Relaxed structures: Cs2NaScCl6

In Cs2NaScCl6, one Sc atom in 4 was replaced by Ti or La. All runs used one cell of 40 atoms, in which the atoms and the lattice relaxed.

Ti substituting for Sc in Cs2NaScCl6 (Fm-3m), 1 in 4, spin-polarized, relaxed in PBEsol (GPAW):
{"group": "Pm-3m", "cell": {"a": 10.38}, "sites": [["Cl", "6e", 0, 0, 0.2325], ["Cl", "6f", 0.2375, 0.5, 0.5], ["Cl", "12h", 0, 0.262, 0.5], ["Cs", "8g", 0.2491, 0.2491, 0.2491], ["Na", "1b", 0.5, 0.5, 0.5], ["Na", "3d", 0, 0, 0.5], ["Sc", "3c", 0, 0.5, 0.5], ["Ti", "1a", 0, 0, 0]]}

La substituting for Sc in Cs2NaScCl6 (Fm-3m), 1 in 4, relaxed in PBEsol (GPAW):
{"group": "Pm-3m", "cell": {"a": 10.554}, "sites": [["Cl", "6e", 0, 0, 0.2564], ["Cl", "6f", 0.2365, 0.5, 0.5], ["Cl", "12h", 0, 0.2658, 0.5], ["Cs", "8g", 0.2543, 0.2543, 0.2543], ["La", "1a", 0, 0, 0], ["Na", "1b", 0.5, 0.5, 0.5], ["Na", "3d", 0, 0, 0.5], ["Sc", "3c", 0, 0.5, 0.5]]}
